Relaxed structures: SrMg2InSn

Shear strain was applied to SrMg2InSn between [110] and [001]. The strain is the decrease of the right angle between them, in hundredths of a radian. Only the atoms relaxed in the strained cells.

SrMg2InSn (I4mm), relaxed in MS1 (VASP):
{"group": "I4mm", "cell": {"a": 4.719, "c": 12.623}, "sites": [["In", "2a", 0, 0, 0.6145], ["Mg", "4b", 0, 0.5, 0.2512], ["Sn", "2a", 0, 0, 0.3899], ["Sr", "2a", 0, 0, 0.9977]]}

SrMg2InSn (I4mm), relaxed in HSE06 (our DFT code):
{"group": "I4mm", "cell": {"a": 4.719, "c": 12.595}, "sites": [["In", "2a", 0, 0, 0.6141], ["Mg", "4b", 0, 0.5, 0.2516], ["Sn", "2a", 0, 0, 0.3893], ["Sr", "2a", 0, 0, 0.998]]}

SrMg2InSn (I4mm), relaxed in HISS+SOC (our DFT code):
{"group": "I4mm", "cell": {"a": 4.716, "c": 12.559}, "sites": [["In", "2a", 0, 0, 0.6136], ["Mg", "4b", 0, 0.5, 0.2517], ["Sn", "2a", 0, 0, 0.3895], ["Sr", "2a", 0, 0, 0.998]]}

SrMg2InSn (I4mm), relaxed in optB88-vdW (CP2K):
{"group": "I4mm", "cell": {"a": 4.721, "c": 12.752}, "sites": [["In", "2a", 0, 0, 0.6152], ["Mg", "4b", 0, 0.5, 0.2506], ["Sn", "2a", 0, 0, 0.3884], ["Sr", "2a", 0, 0, 0.9999]]}

SrMg2InSn (I4mm), +1.8% shear strain between [110] and [001], relaxed in r2SCAN (our DFT code):
{"group": "Cm", "cell": {"a": 6.659, "b": 6.659, "c": 7.073, "beta": 117.05}, "sites": [["In", "2a", 0.1156, 0.5, 0.2288], ["Mg", "4b", 0.0012, 0.2492, 0.5024], ["Sn", "2a", 0.3881, 0, 0.7785], ["Sr", "2a", 0.4985, 0.5, 0.9971]]}

SrMg2InSn (I4mm), +1.8% shear strain between [110] and [001], relaxed in PBEsol (our DFT code):
{"group": "Cm", "cell": {"a": 6.591, "b": 6.59, "c": 7.042, "beta": 116.87}, "sites": [["In", "2a", 0.1151, 0.5, 0.2278], ["Mg", "4b", 0.0011, 0.249, 0.5022], ["Sn", "2a", 0.3891, 0, 0.7805], ["Sr", "2a", 0.4981, 0.5, 0.9965]]}

SrMg2InSn (I4mm), +1.8% shear strain between [110] and [001], relaxed in MS1 (VASP):
{"group": "Cm", "cell": {"a": 6.674, "b": 6.674, "c": 7.086, "beta": 117.06}, "sites": [["In", "2a", 0.1157, 0.5, 0.229], ["Mg", "4b", 0.0013, 0.2492, 0.5024], ["Sn", "2a", 0.3885, 0, 0.78], ["Sr", "2a", 0.4977, 0.5, 0.9953]]}

SrMg2InSn (I4mm), +1.8% shear strain between [110] and [001], relaxed in HSE06 (our DFT code):
{"group": "Cm", "cell": {"a": 6.674, "b": 6.674, "c": 7.075, "beta": 117.11}, "sites": [["In", "2a", 0.1153, 0.5, 0.2282], ["Mg", "4b", 0.0016, 0.2491, 0.5032], ["Sn", "2a", 0.3881, 0, 0.7787], ["Sr", "2a", 0.498, 0.5, 0.996]]}

SrMg2InSn (I4mm), +1.8% shear strain between [110] and [001], relaxed in HISS+SOC (our DFT code):
{"group": "Cm", "cell": {"a": 6.669, "b": 6.669, "c": 7.058, "beta": 117.16}, "sites": [["In", "2a", 0.1148, 0.5, 0.2272], ["Mg", "4b", 0.0017, 0.2492, 0.5034], ["Sn", "2a", 0.3883, 0, 0.779], ["Sr", "2a", 0.4981, 0.5, 0.9961]]}

SrMg2InSn (I4mm), +1.8% shear strain between [110] and [001], relaxed in optB88-vdW (CP2K):
{"group": "Cm", "cell": {"a": 6.677, "b": 6.677, "c": 7.144, "beta": 116.82}, "sites": [["In", "2a", 0.1166, 0.5, 0.2303], ["Mg", "4b", 0.0006, 0.2493, 0.5011], ["Sn", "2a", 0.3869, 0, 0.7768], ["Sr", "2a", 0.4999, 0.5, 0.9999]]}

SrMg2InSn (I4mm), +3.6% shear strain between [110] and [001], relaxed in r2SCAN (our DFT code):
{"group": "Cm", "cell": {"a": 6.66, "b": 6.659, "c": 7.02, "beta": 116.24}, "sites": [["In", "2a", 0.1167, 0.5, 0.2288], ["Mg", "4b", 0.0012, 0.2483, 0.5024], ["Sn", "2a", 0.3869, 0, 0.7785], ["Sr", "2a", 0.4985, 0.5, 0.9971]]}

SrMg2InSn (I4mm), +3.6% shear strain between [110] and [001], relaxed in PBEsol (our DFT code):
{"group": "Cm", "cell": {"a": 6.591, "b": 6.59, "c": 6.99, "beta": 116.05}, "sites": [["In", "2a", 0.1163, 0.5, 0.2277], ["Mg", "4b", 0.0012, 0.248, 0.5022], ["Sn", "2a", 0.3879, 0, 0.7806], ["Sr", "2a", 0.4981, 0.5, 0.9965]]}

SrMg2InSn (I4mm), +3.6% shear strain between [110] and [001], relaxed in MS1 (VASP):
{"group": "Cm", "cell": {"a": 6.675, "b": 6.674, "c": 7.034, "beta": 116.24}, "sites": [["In", "2a", 0.1163, 0.5, 0.2287], ["Mg", "4b", 0.0015, 0.2481, 0.5024], ["Sn", "2a", 0.3875, 0, 0.7801], ["Sr", "2a", 0.4979, 0.5, 0.9955]]}

SrMg2InSn (I4mm), +3.6% shear strain between [110] and [001], relaxed in HSE06 (our DFT code):
{"group": "Cm", "cell": {"a": 6.675, "b": 6.674, "c": 7.022, "beta": 116.3}, "sites": [["In", "2a", 0.1164, 0.5, 0.2281], ["Mg", "4b", 0.0016, 0.2483, 0.5031], ["Sn", "2a", 0.3869, 0, 0.7787], ["Sr", "2a", 0.4981, 0.5, 0.9961]]}

SrMg2InSn (I4mm), +3.6% shear strain between [110] and [001], relaxed in HISS+SOC (our DFT code):
{"group": "Cm", "cell": {"a": 6.67, "b": 6.669, "c": 7.005, "beta": 116.35}, "sites": [["In", "2a", 0.1159, 0.5, 0.2272], ["Mg", "4b", 0.0017, 0.2484, 0.5034], ["Sn", "2a", 0.3871, 0, 0.7791], ["Sr", "2a", 0.4982, 0.5, 0.9962]]}

SrMg2InSn (I4mm), +3.6% shear strain between [110] and [001], relaxed in optB88-vdW (CP2K):
{"group": "Cm", "cell": {"a": 6.678, "b": 6.677, "c": 7.091, "beta": 116.01}, "sites": [["In", "2a", 0.1182, 0.5, 0.2301], ["Mg", "4b", 0.0005, 0.2489, 0.5013], ["Sn", "2a", 0.3853, 0, 0.7767], ["Sr", "2a", 0.0001, 0, 0.9998]]}

SrMg2InSn (I4mm), +5.4% shear strain between [110] and [001], relaxed in r2SCAN (our DFT code):
{"group": "Cm", "cell": {"a": 6.662, "b": 6.659, "c": 6.967, "beta": 115.42}, "sites": [["In", "2a", 0.1178, 0.5, 0.2287], ["Mg", "4b", 0.0012, 0.2475, 0.5024], ["Sn", "2a", 0.3858, 0, 0.7786], ["Sr", "2a", 0.4986, 0.5, 0.9972]]}

SrMg2InSn (I4mm), +5.4% shear strain between [110] and [001], relaxed in PBEsol (our DFT code):
{"group": "Cm", "cell": {"a": 6.593, "b": 6.59, "c": 6.938, "beta": 115.23}, "sites": [["In", "2a", 0.1175, 0.5, 0.2276], ["Mg", "4b", 0.0012, 0.2471, 0.5022], ["Sn", "2a", 0.3867, 0, 0.7806], ["Sr", "2a", 0.498, 0.5, 0.9965]]}

SrMg2InSn (I4mm), +5.4% shear strain between [110] and [001], relaxed in LDA (VASP):
{"group": "Cm", "cell": {"a": 6.508, "b": 6.506, "c": 6.847, "beta": 115.24}, "sites": [["In", "2a", 0.1181, 0.5, 0.2284], ["Mg", "4b", 0.001, 0.2471, 0.5018], ["Sn", "2a", 0.3867, 0, 0.7806], ["Sr", "2a", 0.4978, 0.5, 0.9966]]}

SrMg2InSn (I4mm), +5.4% shear strain between [110] and [001], relaxed in MS1 (VASP):
{"group": "Cm", "cell": {"a": 6.676, "b": 6.674, "c": 6.981, "beta": 115.43}, "sites": [["In", "2a", 0.1167, 0.5, 0.2283], ["Mg", "4b", 0.0015, 0.2469, 0.5024], ["Sn", "2a", 0.3867, 0, 0.7799], ["Sr", "2a", 0.4983, 0.5, 0.9961]]}

SrMg2InSn (I4mm), +5.4% shear strain between [110] and [001], relaxed in HSE06 (our DFT code):
{"group": "Cm", "cell": {"a": 6.676, "b": 6.674, "c": 6.969, "beta": 115.48}, "sites": [["In", "2a", 0.1175, 0.5, 0.2281], ["Mg", "4b", 0.0016, 0.2473, 0.5031], ["Sn", "2a", 0.3858, 0, 0.7788], ["Sr", "2a", 0.4981, 0.5, 0.9961]]}

SrMg2InSn (I4mm), +5.4% shear strain between [110] and [001], relaxed in HISS+SOC (our DFT code):
{"group": "Cm", "cell": {"a": 6.671, "b": 6.669, "c": 6.952, "beta": 115.53}, "sites": [["In", "2a", 0.117, 0.5, 0.2271], ["Mg", "4b", 0.0017, 0.2475, 0.5033], ["Sn", "2a", 0.386, 0, 0.7791], ["Sr", "2a", 0.4982, 0.5, 0.9963]]}

SrMg2InSn (I4mm), +5.4% shear strain between [110] and [001], relaxed in optB88-vdW (CP2K):
{"group": "Cm", "cell": {"a": 6.679, "b": 6.677, "c": 7.039, "beta": 115.19}, "sites": [["In", "2a", 0.1197, 0.5, 0.2301], ["Mg", "4b", 0.0005, 0.2484, 0.5013], ["Sn", "2a", 0.3839, 0, 0.7769], ["Sr", "2a", 0.0001, 0, 0.9996]]}
